Relaxed structures from a DFT study of Te on C's site in C (Fd-3m)

They can include metastable forms and reference structures, such as a clean host or a free molecule. Learned potentials proposed many of the starting structures, and made any amorphous part.

A periodic cell (C127Te, charge +2), relaxed in r2SCAN:
128
Lattice="7.1195 -7.1195 0 7.1195 0 7.1195 0 -7.1195 7.1195" pbc="T T T"
C 4.865 -3.974 1.334
C 3.148 -2.257 1.336
C 6.488 -5.602 1.517
C 1.522 -0.636 1.525
C 3.992 -4.892 2.225
C 2.228 -3.129 2.227
C 7.574 -8.514 2.283
C 5.726 -6.666 2.281
C 6.676 -7.565 3.134
C 4.865 -5.783 3.144
C 8.455 -5.787 3.133
C 3.117 -4.006 3.112
C 6.675 -3.974 3.144
C 1.34 -2.257 3.145
C 4.898 -2.225 3.112
C 3.148 -0.449 3.145
C 7.563 -10.234 4.003
C 5.78 -8.458 4.009
C 9.348 -8.458 4.017
C 4.004 -6.675 4.002
C 7.564 -6.676 4.017
C 2.228 -4.891 3.988
C 5.782 -4.892 4.016
C 4.006 -3.115 4.003
C 6.676 -9.343 4.895
C 4.897 -7.564 4.895
C 8.457 -7.566 4.901
C 3.148 -5.782 4.861
C 6.675 -5.784 4.9
C 10.233 -5.786 4.894
C 1.34 -3.973 4.86
C 4.898 -4.005 4.893
C 8.454 -4.007 4.895
C 6.675 -2.256 4.862
C 3.117 -2.225 4.893
C 4.865 -0.447 4.861
C 7.574 -11.955 5.722
C 2.283 -6.661 5.722
C 5.78 -10.228 5.779
C 9.348 -10.221 5.779
C 4.009 -8.458 5.779
C 7.562 -8.452 5.785
C 11.111 -8.457 5.779
C 5.787 -6.676 5.785
C 9.341 -6.674 5.785
C 4.019 -4.891 5.779
C 7.565 -4.897 5.785
C 5.782 -3.128 5.78
C 1.523 -5.594 6.48
C 6.488 -0.627 6.488
C 6.675 -11.104 6.671
C 4.897 -9.342 6.673
C 8.457 -9.337 6.671
C 3.136 -7.564 6.674
C 6.677 -7.564 6.674
C 10.228 -7.566 6.671
C 4.904 -5.784 6.671
C 8.454 -5.786 6.674
C 11.994 -5.785 6.672
C 3.148 -3.973 6.669
C 6.675 -4.012 6.672
C 10.233 -4.007 6.673
C 4.865 -2.256 6.671
C 8.455 -2.245 6.674
C 9.403 -11.955 7.548
Te 7.572 -13.794 7.562
C 5.725 -11.957 7.571
C 4.004 -10.235 7.562
C 7.563 -10.221 7.561
C 11.124 -10.234 7.562
C 2.283 -8.514 7.577
C 5.786 -8.452 7.561
C 9.341 -8.452 7.563
C 12.845 -8.512 7.553
C 4.019 -6.675 7.562
C 7.564 -6.675 7.562
C 11.11 -6.675 7.562
C 5.787 -4.897 7.563
C 9.341 -4.898 7.561
C 7.564 -3.129 7.563
C 8.454 -11.105 8.45
C 6.675 -9.337 8.453
C 10.233 -9.343 8.451
C 4.904 -7.566 8.453
C 8.454 -7.563 8.451
C 11.994 -7.565 8.452
C 3.136 -5.786 8.451
C 6.677 -5.786 8.451
C 10.228 -5.784 8.453
C 4.898 -4.007 8.451
C 8.457 -4.013 8.453
C 6.676 -2.246 8.453
C 11.129 -12.012 9.345
C 5.782 -10.222 9.345
C 9.346 -10.229 9.344
C 12.9 -10.241 9.345
C 4.019 -8.459 9.346
C 7.565 -8.452 9.339
C 11.116 -8.458 9.345
C 5.787 -6.674 9.339
C 9.341 -6.676 9.339
C 7.563 -4.897 9.339
C 9.403 -13.808 9.402
C 7.551 -11.956 9.401
C 10.235 -11.124 10.232
C 8.454 -9.343 10.23
C 12.014 -9.345 10.233
C 6.675 -7.565 10.224
C 10.233 -7.564 10.23
C 4.897 -5.786 10.229
C 8.457 -5.783 10.224
C 6.677 -4.007 10.23
C 11.124 -13.794 11.123
C 9.346 -12.012 11.128
C 12.899 -12.011 11.115
C 7.564 -10.234 11.122
C 11.122 -10.235 11.122
C 5.782 -8.457 11.109
C 9.346 -8.457 11.116
C 7.564 -6.674 11.107
C 12.014 -11.124 12.011
C 10.235 -9.345 12.012
C 8.454 -7.563 11.991
C 6.676 -5.784 11.99
C 12.845 -13.803 12.844
C 7.552 -8.512 12.843
C 11.116 -12.011 12.898
C 9.346 -10.24 12.899

A periodic cell (C127Te), relaxed in r2SCAN:
128
Lattice="7.1195 -7.1195 0 7.1195 0 7.1195 0 -7.1195 7.1195" pbc="T T T"
C 3.13 -2.242 1.335
C 4.856 -3.947 1.355
C 1.512 -0.595 1.49
C 6.465 -5.448 1.638
C 3.986 -4.875 2.243
C 2.219 -3.12 2.232
C 7.575 -8.49 2.267
C 5.728 -6.599 2.306
C 6.676 -7.54 3.132
C 8.457 -5.77 3.141
C 3.104 -4 3.121
C 1.329 -2.248 3.143
C 4.89 -2.216 3.112
C 3.131 -0.44 3.137
C 4.855 -5.755 3.174
C 6.682 -3.947 3.172
C 7.558 -10.233 4.009
C 9.338 -8.455 4.016
C 5.784 -8.443 4.009
C 3.993 -6.662 4.02
C 7.566 -6.663 4.022
C 2.215 -4.89 4.003
C 5.773 -4.874 4.035
C 3.996 -3.112 4.008
C 6.683 -2.276 4.842
C 4.857 -0.459 4.844
C 6.674 -9.335 4.9
C 4.894 -7.556 4.9
C 8.457 -7.558 4.904
C 3.12 -5.786 4.886
C 6.674 -5.774 4.908
C 10.246 -5.784 4.902
C 1.322 -3.984 4.88
C 4.888 -4.007 4.903
C 8.461 -4.004 4.9
C 3.104 -2.225 4.896
C 7.559 -11.977 5.753
C 5.782 -10.224 5.79
C 9.335 -10.227 5.786
C 11.106 -8.466 5.771
C 4.006 -8.449 5.786
C 7.563 -8.446 5.79
C 2.245 -6.666 5.755
C 5.784 -6.669 5.791
C 9.351 -6.671 5.791
C 4 -4.894 5.789
C 7.568 -4.894 5.79
C 5.774 -3.139 5.769
C 6.472 -0.738 6.35
C 1.453 -5.654 6.549
C 6.671 -11.098 6.695
C 4.893 -9.335 6.68
C 8.455 -9.333 6.679
C 3.12 -7.561 6.679
C 6.676 -7.558 6.679
C 10.244 -7.562 6.675
C 4.894 -5.782 6.678
C 8.462 -5.782 6.678
C 12.045 -5.799 6.694
C 3.12 -3.991 6.681
C 6.674 -4.012 6.67
C 10.246 -4.007 6.679
C 4.856 -2.278 6.652
C 8.458 -2.246 6.665
C 12.847 -8.53 7.495
Te 7.344 -13.831 7.61
C 9.364 -11.979 7.561
C 5.728 -11.918 7.63
C 3.995 -10.22 7.574
C 7.563 -10.214 7.574
C 11.112 -10.244 7.558
C 2.266 -8.493 7.579
C 5.784 -8.445 7.568
C 9.35 -8.446 7.565
C 4.006 -6.671 7.567
C 7.567 -6.67 7.566
C 11.138 -6.67 7.565
C 5.783 -4.895 7.564
C 9.351 -4.895 7.567
C 7.566 -3.126 7.559
C 12.048 -7.539 8.435
C 6.676 -2.237 8.435
C 8.453 -11.095 8.469
C 6.673 -9.328 8.463
C 10.245 -9.334 8.452
C 4.895 -7.56 8.456
C 8.461 -7.559 8.454
C 3.12 -5.783 8.457
C 6.676 -5.783 8.453
C 10.244 -5.779 8.458
C 4.894 -4.004 8.452
C 8.457 -4.009 8.454
C 11.125 -12.01 9.345
C 9.354 -10.218 9.347
C 12.903 -10.233 9.339
C 4.006 -8.452 9.347
C 7.567 -8.447 9.342
C 11.142 -8.441 9.337
C 5.784 -6.672 9.341
C 9.35 -6.67 9.342
C 7.563 -4.894 9.342
C 9.385 -13.803 9.389
C 7.55 -11.911 9.438
C 5.774 -10.202 9.364
C 10.241 -11.117 10.237
C 8.461 -9.337 10.233
C 12.023 -9.334 10.23
C 6.673 -7.567 10.224
C 10.246 -7.557 10.23
C 4.893 -5.784 10.231
C 8.455 -5.784 10.228
C 6.674 -4.004 10.231
C 11.116 -13.797 11.116
C 9.354 -12.009 11.137
C 12.902 -12.014 11.12
C 7.568 -10.23 11.127
C 11.132 -10.229 11.124
C 5.775 -8.468 11.098
C 9.354 -8.451 11.113
C 7.563 -6.678 11.11
C 12.022 -11.123 12.018
C 10.241 -9.342 12.013
C 8.454 -7.573 11.99
C 6.671 -5.799 11.994
C 12.849 -13.852 12.816
C 7.551 -8.542 12.807
C 11.144 -12.018 12.913
C 9.355 -10.242 12.904

A periodic cell (C127Te, atomic moments summing to 1.1 μB), relaxed in r2SCAN:
128
Lattice="7.1195 -7.1195 0 7.1195 0 7.1195 0 -7.1195 7.1195" pbc="T T T"
C 4.849 -3.954 1.346
C 3.135 -2.245 1.331
C 1.53 -0.599 1.482
C 6.462 -5.501 1.607
C 3.983 -4.88 2.237
C 2.222 -3.12 2.23
C 7.583 -8.485 2.258
C 5.726 -6.624 2.297
C 6.678 -7.546 3.121
C 8.45 -5.776 3.131
C 3.105 -4.001 3.118
C 1.336 -2.246 3.139
C 4.889 -2.218 3.113
C 3.133 -0.437 3.136
C 4.849 -5.768 3.162
C 6.674 -3.955 3.161
C 7.565 -10.231 4.007
C 9.341 -8.454 4.014
C 5.785 -8.448 4.007
C 3.996 -6.666 4.014
C 7.563 -6.666 4.014
C 2.221 -4.888 4
C 5.771 -4.88 4.027
C 3.996 -3.111 4.007
C 6.675 -9.339 4.897
C 4.896 -7.559 4.897
C 8.454 -7.56 4.9
C 3.133 -5.785 4.878
C 6.672 -5.778 4.902
C 10.236 -5.783 4.899
C 1.335 -3.976 4.875
C 4.889 -4.005 4.901
C 8.455 -4.004 4.897
C 6.674 -2.267 4.853
C 3.105 -2.222 4.897
C 4.849 -0.454 4.852
C 7.582 -11.977 5.756
C 5.785 -10.227 5.788
C 9.341 -10.222 5.784
C 4.011 -8.452 5.784
C 11.102 -8.461 5.777
C 7.563 -8.448 5.788
C 2.273 -6.657 5.751
C 5.785 -6.67 5.788
C 9.342 -6.671 5.787
C 4.008 -4.889 5.787
C 7.563 -4.894 5.788
C 5.771 -3.133 5.777
C 6.462 -0.721 6.407
C 1.53 -5.624 6.532
C 6.677 -11.109 6.69
C 4.897 -9.339 6.678
C 8.454 -9.335 6.678
C 3.134 -7.561 6.677
C 6.676 -7.559 6.677
C 10.231 -7.562 6.675
C 4.9 -5.78 6.676
C 8.455 -5.782 6.677
C 12.013 -5.792 6.687
C 3.135 -3.978 6.683
C 6.672 -4.009 6.673
C 10.236 -4.005 6.678
C 4.85 -2.269 6.668
C 8.452 -2.242 6.67
C 12.845 -8.525 7.524
Te 7.403 -13.79 7.567
C 9.395 -11.968 7.557
C 5.726 -11.936 7.609
C 3.996 -10.224 7.57
C 7.563 -10.219 7.572
C 11.115 -10.237 7.563
C 2.276 -8.493 7.577
C 5.785 -8.448 7.567
C 9.342 -8.448 7.567
C 4.013 -6.671 7.567
C 7.564 -6.671 7.567
C 11.116 -6.671 7.567
C 5.785 -4.894 7.566
C 9.343 -4.893 7.566
C 7.563 -3.123 7.562
C 12.014 -7.55 8.446
C 6.677 -2.232 8.444
C 8.452 -11.099 8.464
C 6.672 -9.332 8.46
C 10.236 -9.337 8.456
C 4.9 -7.562 8.457
C 8.455 -7.56 8.456
C 3.134 -5.781 8.457
C 6.676 -5.782 8.456
C 10.231 -5.779 8.458
C 4.897 -4.002 8.456
C 8.454 -4.007 8.456
C 11.13 -12.009 9.349
C 9.347 -10.222 9.349
C 12.905 -10.234 9.345
C 4.009 -8.453 9.347
C 7.563 -8.448 9.345
C 11.126 -8.446 9.344
C 5.785 -6.672 9.345
C 9.342 -6.671 9.346
C 7.562 -4.894 9.346
C 9.393 -13.804 9.383
C 7.54 -11.927 9.427
C 5.771 -10.209 9.356
C 10.237 -11.12 10.237
C 8.455 -9.338 10.236
C 12.019 -9.338 10.234
C 6.672 -7.564 10.231
C 10.236 -7.559 10.235
C 4.896 -5.783 10.237
C 8.453 -5.782 10.234
C 6.675 -4.003 10.236
C 11.115 -13.795 11.119
C 9.346 -12.01 11.131
C 12.904 -12.013 11.126
C 7.56 -10.231 11.126
C 11.127 -10.23 11.126
C 5.771 -8.462 11.106
C 9.346 -8.451 11.122
C 7.562 -6.676 11.119
C 12.019 -11.123 12.019
C 10.237 -9.341 12.016
C 8.45 -7.566 12.002
C 6.678 -5.796 12.013
C 12.846 -13.836 12.836
C 7.54 -8.535 12.826
C 11.126 -12.015 12.909
C 9.347 -10.239 12.904

A periodic cell (C127Te, charge -2), relaxed in r2SCAN:
128
Lattice="7.1195 -7.1195 0 7.1195 0 7.1195 0 -7.1195 7.1195" pbc="T T T"
C 3.132 -2.242 1.326
C 4.847 -3.943 1.356
C 1.529 -0.589 1.46
C 6.441 -5.446 1.656
C 7.578 -8.47 2.242
C 3.982 -4.874 2.243
C 2.221 -3.119 2.232
C 5.726 -6.593 2.309
C 6.681 -7.532 3.106
C 8.447 -5.771 3.125
C 3.1 -4 3.118
C 1.337 -2.247 3.136
C 4.89 -2.218 3.11
C 3.127 -0.436 3.127
C 4.844 -5.753 3.173
C 6.676 -3.946 3.167
C 7.566 -10.231 4.007
C 9.338 -8.456 4.009
C 5.786 -8.445 4.004
C 3.994 -6.66 4.021
C 7.564 -6.662 4.007
C 2.218 -4.886 4.005
C 5.766 -4.871 4.033
C 3.994 -3.111 4.007
C 6.675 -2.276 4.847
C 4.844 -0.469 4.841
C 6.673 -9.338 4.896
C 4.896 -7.557 4.896
C 8.453 -7.558 4.895
C 3.126 -5.786 4.887
C 6.672 -5.775 4.901
C 10.243 -5.783 4.898
C 1.336 -3.977 4.879
C 4.89 -4.005 4.903
C 8.458 -4.005 4.896
C 3.1 -2.223 4.896
C 7.575 -11.992 5.773
C 5.789 -10.225 5.789
C 9.339 -10.224 5.782
C 4.012 -8.451 5.784
C 11.102 -8.467 5.77
C 7.566 -8.447 5.785
C 2.268 -6.652 5.764
C 5.787 -6.667 5.786
C 9.349 -6.672 5.785
C 4.005 -4.888 5.788
C 7.564 -4.894 5.786
C 5.767 -3.141 5.769
C 6.445 -0.772 6.359
C 1.522 -5.637 6.556
C 6.677 -11.115 6.7
C 4.898 -9.339 6.678
C 8.454 -9.335 6.679
C 3.132 -7.559 6.679
C 6.679 -7.558 6.677
C 10.241 -7.563 6.674
C 4.901 -5.78 6.677
C 8.46 -5.783 6.676
C 12.039 -5.803 6.695
C 3.131 -3.982 6.688
C 6.672 -4.011 6.671
C 10.243 -4.008 6.677
C 4.848 -2.279 6.658
C 8.452 -2.245 6.664
C 12.847 -8.535 7.501
Te 7.317 -13.79 7.573
C 9.39 -11.976 7.558
C 5.727 -11.927 7.631
C 3.996 -10.22 7.573
C 7.564 -10.219 7.574
C 11.115 -10.241 7.561
C 2.273 -8.487 7.577
C 5.787 -8.448 7.568
C 9.35 -8.448 7.566
C 4.01 -6.671 7.567
C 7.566 -6.671 7.567
C 11.129 -6.671 7.566
C 5.787 -4.893 7.565
C 9.349 -4.893 7.567
C 7.564 -3.123 7.559
C 12.038 -7.538 8.438
C 6.678 -2.227 8.433
C 8.452 -11.096 8.47
C 6.672 -9.33 8.462
C 10.243 -9.333 8.456
C 4.901 -7.562 8.457
C 8.46 -7.559 8.457
C 3.132 -5.783 8.455
C 6.678 -5.784 8.457
C 10.24 -5.779 8.459
C 4.898 -4.003 8.456
C 8.455 -4.007 8.454
C 9.349 -10.219 9.349
C 12.908 -10.235 9.344
C 4.007 -8.454 9.346
C 7.564 -8.447 9.347
C 11.135 -8.439 9.341
C 5.787 -6.675 9.347
C 9.348 -6.669 9.348
C 7.566 -4.894 9.348
C 9.389 -13.811 9.37
C 11.132 -12.01 9.35
C 7.535 -11.915 9.436
C 5.767 -10.201 9.364
C 10.24 -11.12 10.236
C 8.458 -9.336 10.237
C 12.024 -9.335 10.232
C 6.672 -7.567 10.232
C 10.243 -7.558 10.235
C 4.896 -5.784 10.238
C 8.453 -5.784 10.237
C 6.673 -4.003 10.236
C 11.114 -13.801 11.112
C 9.348 -12.011 11.129
C 12.905 -12.017 11.129
C 7.56 -10.23 11.126
C 11.132 -10.23 11.126
C 5.766 -8.471 11.1
C 9.347 -8.45 11.123
C 7.564 -6.679 11.125
C 12.024 -11.126 12.02
C 10.24 -9.341 12.016
C 8.447 -7.57 12.008
C 6.68 -5.809 12.027
C 12.846 -13.866 12.825
C 7.536 -8.546 12.816
C 11.135 -12.022 12.911
C 9.35 -10.242 12.904

A periodic cell (C127Te, charge -1, atomic moments summing to 0.5 μB), relaxed in r2SCAN:
128
Lattice="7.1195 -7.1195 0 7.1195 0 7.1195 0 -7.1195 7.1195" pbc="T T T"
C 3.129 -2.239 1.33
C 4.85 -3.944 1.357
C 1.513 -0.583 1.467
C 6.45 -5.451 1.653
C 3.984 -4.874 2.244
C 2.219 -3.118 2.231
C 7.577 -8.477 2.251
C 5.726 -6.597 2.31
C 6.677 -7.536 3.12
C 8.453 -5.771 3.133
C 3.102 -4 3.119
C 1.331 -2.244 3.137
C 4.89 -2.216 3.111
C 3.127 -0.436 3.131
C 4.849 -5.755 3.173
C 6.68 -3.947 3.169
C 7.563 -10.231 4.007
C 9.338 -8.454 4.011
C 5.786 -8.444 4.007
C 3.994 -6.661 4.02
C 7.565 -6.662 4.015
C 2.217 -4.888 4.004
C 5.769 -4.872 4.034
C 3.995 -3.111 4.007
C 6.68 -2.275 4.844
C 4.85 -0.465 4.841
C 6.674 -9.337 4.898
C 4.895 -7.557 4.898
C 8.455 -7.558 4.9
C 3.124 -5.787 4.885
C 6.673 -5.774 4.904
C 10.244 -5.783 4.9
C 1.329 -3.981 4.879
C 4.889 -4.006 4.903
C 8.46 -4.004 4.898
C 3.102 -2.223 4.896
C 7.572 -11.986 5.765
C 5.786 -10.227 5.792
C 9.337 -10.226 5.785
C 4.01 -8.45 5.786
C 11.104 -8.467 5.77
C 7.564 -8.447 5.788
C 2.259 -6.659 5.759
C 5.785 -6.668 5.789
C 9.35 -6.672 5.788
C 4.003 -4.891 5.788
C 7.566 -4.894 5.788
C 5.77 -3.14 5.769
C 6.455 -0.762 6.356
C 1.498 -5.647 6.553
C 6.675 -11.109 6.699
C 4.896 -9.338 6.679
C 8.455 -9.335 6.679
C 3.126 -7.56 6.678
C 6.677 -7.558 6.678
C 10.242 -7.563 6.675
C 4.897 -5.781 6.677
C 8.461 -5.782 6.677
C 12.042 -5.801 6.696
C 3.126 -3.986 6.685
C 6.673 -4.011 6.67
C 10.245 -4.007 6.679
C 4.851 -2.279 6.655
C 8.455 -2.244 6.665
C 12.846 -8.535 7.497
Te 7.328 -13.793 7.584
C 9.38 -11.978 7.558
C 5.726 -11.924 7.634
C 3.995 -10.219 7.574
C 7.564 -10.218 7.574
C 11.113 -10.243 7.559
C 2.266 -8.486 7.578
C 5.785 -8.447 7.568
C 9.35 -8.448 7.566
C 4.009 -6.671 7.567
C 7.567 -6.671 7.566
C 11.134 -6.671 7.566
C 5.785 -4.894 7.564
C 9.35 -4.894 7.567
C 7.565 -3.123 7.558
C 12.043 -7.54 8.437
C 6.677 -2.231 8.434
C 8.454 -11.097 8.468
C 6.673 -9.33 8.463
C 10.244 -9.335 8.454
C 4.898 -7.561 8.456
C 8.461 -7.559 8.456
C 3.127 -5.782 8.456
C 6.677 -5.783 8.455
C 10.242 -5.779 8.458
C 4.896 -4.003 8.453
C 8.456 -4.007 8.454
C 11.129 -12.011 9.347
C 9.352 -10.22 9.348
C 12.906 -10.234 9.341
C 4.005 -8.452 9.346
C 7.566 -8.448 9.345
C 11.139 -8.441 9.338
C 5.785 -6.673 9.344
C 9.35 -6.67 9.345
C 7.564 -4.894 9.345
C 9.384 -13.805 9.376
C 7.542 -11.915 9.437
C 5.77 -10.202 9.364
C 10.241 -11.119 10.237
C 8.46 -9.337 10.235
C 12.024 -9.335 10.231
C 6.673 -7.567 10.228
C 10.244 -7.558 10.233
C 4.896 -5.785 10.235
C 8.455 -5.784 10.233
C 6.674 -4.004 10.234
C 11.114 -13.799 11.114
C 9.352 -12.01 11.133
C 12.905 -12.016 11.126
C 7.565 -10.23 11.126
C 11.133 -10.23 11.126
C 5.77 -8.469 11.099
C 9.351 -8.451 11.119
C 7.564 -6.679 11.118
C 12.023 -11.125 12.021
C 10.241 -9.342 12.015
C 8.452 -7.571 12
C 6.676 -5.805 12.012
C 12.846 -13.861 12.822
C 7.543 -8.544 12.813
C 11.139 -12.02 12.914
C 9.352 -10.241 12.905

A periodic cell (C127Te, charge +1, atomic moments summing to 0.6 μB), relaxed in r2SCAN:
128
Lattice="7.1195 -7.1195 0 7.1195 0 7.1195 0 -7.1195 7.1195" pbc="T T T"
C 4.857 -3.958 1.344
C 3.139 -2.249 1.337
C 1.529 -0.615 1.511
C 6.48 -5.506 1.586
C 3.986 -4.882 2.236
C 2.223 -3.123 2.232
C 7.58 -8.5 2.277
C 5.729 -6.628 2.293
C 6.677 -7.55 3.134
C 8.454 -5.775 3.139
C 3.108 -4.002 3.12
C 1.334 -2.252 3.147
C 4.892 -2.219 3.115
C 3.139 -0.442 3.145
C 4.857 -5.769 3.161
C 6.677 -3.956 3.162
C 7.56 -10.233 4.009
C 9.342 -8.456 4.019
C 5.781 -8.448 4.01
C 3.995 -6.666 4.014
C 7.564 -6.667 4.021
C 2.219 -4.89 3.999
C 5.775 -4.881 4.028
C 3.998 -3.112 4.008
C 6.674 -9.337 4.898
C 4.894 -7.558 4.899
C 8.455 -7.56 4.904
C 3.129 -5.784 4.879
C 6.673 -5.777 4.906
C 10.237 -5.782 4.9
C 1.328 -3.979 4.875
C 4.889 -4.005 4.901
C 8.456 -4.003 4.899
C 6.677 -2.266 4.852
C 3.108 -2.224 4.898
C 4.858 -0.448 4.855
C 7.565 -11.967 5.743
C 2.258 -6.663 5.745
C 5.779 -10.223 5.786
C 9.338 -10.223 5.786
C 4.006 -8.451 5.784
C 11.106 -8.46 5.778
C 7.561 -8.447 5.789
C 5.783 -6.67 5.79
C 9.344 -6.67 5.79
C 4.005 -4.892 5.788
C 7.564 -4.894 5.789
C 5.775 -3.132 5.777
C 6.484 -0.687 6.405
C 1.474 -5.635 6.529
C 6.671 -11.098 6.684
C 4.893 -9.336 6.678
C 8.454 -9.333 6.677
C 3.126 -7.561 6.678
C 6.674 -7.559 6.678
C 10.233 -7.562 6.675
C 4.897 -5.781 6.677
C 8.456 -5.782 6.678
C 12.015 -5.788 6.684
C 3.129 -3.983 6.68
C 6.673 -4.01 6.673
C 10.237 -4.004 6.678
C 4.858 -2.265 6.666
C 8.455 -2.244 6.67
C 12.849 -8.517 7.524
Te 7.438 -13.827 7.604
C 9.377 -11.969 7.559
C 5.726 -11.934 7.601
C 3.998 -10.226 7.57
C 7.562 -10.215 7.569
C 11.115 -10.238 7.562
C 2.276 -8.503 7.58
C 5.783 -8.447 7.566
C 9.343 -8.447 7.566
C 4.01 -6.671 7.567
C 7.564 -6.67 7.566
C 11.12 -6.67 7.565
C 5.783 -4.894 7.566
C 9.344 -4.894 7.566
C 7.564 -3.126 7.562
C 12.018 -7.549 8.445
C 6.677 -2.238 8.446
C 8.452 -11.096 8.463
C 6.672 -9.33 8.46
C 10.237 -9.336 8.454
C 4.897 -7.561 8.457
C 8.455 -7.559 8.454
C 3.126 -5.783 8.457
C 6.674 -5.782 8.454
C 10.233 -5.779 8.458
C 4.894 -4.003 8.453
C 8.455 -4.008 8.456
C 11.125 -12.008 9.347
C 9.348 -10.22 9.348
C 12.901 -10.234 9.343
C 4.011 -8.453 9.349
C 7.564 -8.447 9.343
C 11.128 -8.447 9.342
C 5.783 -6.67 9.342
C 9.343 -6.67 9.342
C 7.561 -4.894 9.343
C 9.395 -13.803 9.399
C 7.548 -11.925 9.426
C 5.776 -10.21 9.356
C 10.236 -11.118 10.236
C 8.455 -9.338 10.233
C 12.017 -9.337 10.233
C 6.672 -7.564 10.226
C 10.237 -7.558 10.232
C 4.893 -5.782 10.232
C 8.454 -5.781 10.228
C 6.674 -4.003 10.232
C 11.118 -13.793 11.122
C 9.349 -12.007 11.134
C 12.899 -12.009 11.119
C 7.562 -10.23 11.127
C 11.126 -10.229 11.124
C 5.776 -8.46 11.106
C 9.348 -8.452 11.116
C 7.562 -6.674 11.11
C 12.016 -11.12 12.016
C 10.236 -9.341 12.014
C 8.452 -7.567 11.992
C 6.671 -5.788 11.993
C 12.847 -13.823 12.831
C 7.549 -8.529 12.821
C 11.128 -12.011 12.907
C 9.349 -10.239 12.903

A periodic cell (C127Te, charge -1, atomic moments summing to 0.6 μB), relaxed in r2SCAN:
128
Lattice="7.1195 -7.1195 0 7.1195 0 7.1195 0 -7.1195 7.1195" pbc="T T T"
C 3.177 -2.263 1.324
C 6.598 -5.686 1.45
C 4.922 -3.977 1.351
C 1.486 -0.592 1.439
C 4.038 -4.909 2.223
C 2.264 -3.142 2.219
C 7.618 -8.517 2.265
C 5.781 -6.665 2.274
C 6.717 -7.577 3.124
C 4.917 -5.797 3.14
C 8.496 -5.812 3.111
C 3.152 -4.034 3.105
C 6.725 -4.014 3.124
C 1.371 -2.262 3.13
C 4.936 -2.291 3.066
C 3.153 -0.467 3.105
C 7.611 -10.244 4.001
C 5.825 -8.468 4.005
C 9.375 -8.485 4.004
C 4.047 -6.685 4.002
C 7.606 -6.693 4.007
C 2.269 -4.908 3.993
C 5.826 -4.906 4.013
C 4.035 -3.155 3.99
C 4.787 -0.679 4.74
C 6.72 -9.353 4.893
C 4.939 -7.578 4.893
C 8.499 -7.582 4.893
C 3.186 -5.797 4.871
C 6.72 -5.8 4.896
C 10.292 -5.815 4.898
C 1.399 -3.977 4.876
C 4.945 -4.015 4.898
C 8.508 -4.035 4.888
C 3.115 -2.29 4.89
C 6.74 -2.259 4.876
C 7.678 -11.925 5.737
C 11.084 -8.56 5.748
C 2.318 -6.664 5.736
C 5.719 -0.393 5.659
C 9.38 -10.254 5.775
C 5.83 -10.233 5.785
C 4.049 -8.468 5.78
C 7.608 -8.466 5.784
C 5.829 -6.69 5.784
C 9.391 -6.694 5.781
C 4.059 -4.907 5.78
C 7.611 -4.915 5.783
C 5.836 -3.126 5.79
C 10.284 -7.588 6.65
C 1.497 -5.683 6.552
C 8.526 -2.27 6.647
C 6.735 -11.095 6.687
C 4.94 -9.352 6.673
C 8.503 -9.352 6.673
C 3.171 -7.577 6.671
C 6.721 -7.577 6.674
C 4.943 -5.801 6.673
C 8.502 -5.803 6.671
C 12.046 -5.655 6.724
C 3.172 -4.014 6.677
C 6.719 -4.024 6.672
C 10.275 -4.013 6.665
C 4.925 -2.255 6.691
Te 7.285 -14.163 7.242
C 9.407 -12.018 7.55
C 11.182 -6.683 7.547
C 5.782 -11.927 7.63
C 11.165 -10.265 7.564
C 4.047 -10.245 7.565
C 7.614 -10.228 7.569
C 2.312 -8.519 7.574
C 5.829 -8.465 7.563
C 9.393 -8.466 7.56
C 12.878 -8.504 7.646
C 4.052 -6.692 7.562
C 7.61 -6.691 7.564
C 5.829 -4.915 7.565
C 9.386 -4.91 7.558
C 7.601 -3.132 7.556
C 8.496 -11.142 8.449
C 3.158 -5.812 8.449
C 10.277 -5.802 8.444
C 8.493 -4.024 8.447
C 6.72 -9.352 8.457
C 10.276 -9.365 8.453
C 4.94 -7.582 8.452
C 8.499 -7.581 8.453
C 12.024 -7.587 8.483
C 6.718 -5.804 8.454
C 4.935 -4.035 8.459
C 6.695 -2.269 8.477
C 9.392 -13.834 9.347
C 11.166 -12.044 9.348
C 5.821 -10.256 9.334
C 9.385 -10.256 9.339
C 4.049 -8.486 9.329
C 7.606 -8.467 9.349
C 5.826 -6.694 9.345
C 9.385 -6.69 9.34
C 7.603 -4.911 9.341
C 7.596 -12.019 9.362
C 12.943 -10.266 9.352
C 11.147 -8.466 9.353
C 10.28 -11.146 10.233
C 8.5 -9.366 10.229
C 12.054 -9.359 10.232
C 6.697 -7.588 10.237
C 10.276 -7.582 10.231
C 4.946 -5.814 10.245
C 8.492 -5.802 10.23
C 6.712 -4.013 10.227
C 5.793 -8.563 11.038
C 11.152 -13.843 11.108
C 9.395 -12.045 11.12
C 12.952 -11.997 11.112
C 7.613 -10.267 11.12
C 11.166 -10.244 11.12
C 9.397 -8.466 11.102
C 7.592 -6.682 11.138
C 12.055 -11.12 12.009
C 10.28 -9.359 12.006
C 8.528 -7.586 11.978
C 6.772 -5.653 12
C 7.686 -8.501 12.832
C 11.157 -11.998 12.907
C 9.399 -10.266 12.898
C 13.105 -13.378 13.059
